Relaxed structures: OsP2

Superlattices of OsP2 and OsAs2 were built with (001) interfaces. Each has n planes of P and then n of As, and n was varied. Each stands free: its atoms and lattice relaxed, so the two kinds of layer share one in-plane lattice. The two pure crystals are given unstrained, in the same structure.

OsAsP (P2/m), 1 + 1 superlattice, relaxed in PBEsol (VASP):
{"group": "P2/m", "cell": {"a": 5.268, "b": 2.964, "c": 6.051, "beta": 91.99}, "sites": [["As", "2n", 0.3296, 0.5, 0.8632], ["Os", "1a", 0, 0, 0], ["Os", "1h", 0.5, 0.5, 0.5], ["P", "2m", 0.1642, 0, 0.3716]]}

OsAsP (P2/m), 1 + 1 superlattice, relaxed in LDA (GPAW):
{"group": "P2/m", "cell": {"a": 5.235, "b": 2.943, "c": 6.008, "beta": 91.98}, "sites": [["As", "2n", 0.3294, 0.5, 0.8633], ["Os", "1a", 0, 0, 0], ["Os", "1h", 0.5, 0.5, 0.5], ["P", "2m", 0.1647, 0, 0.3712]]}
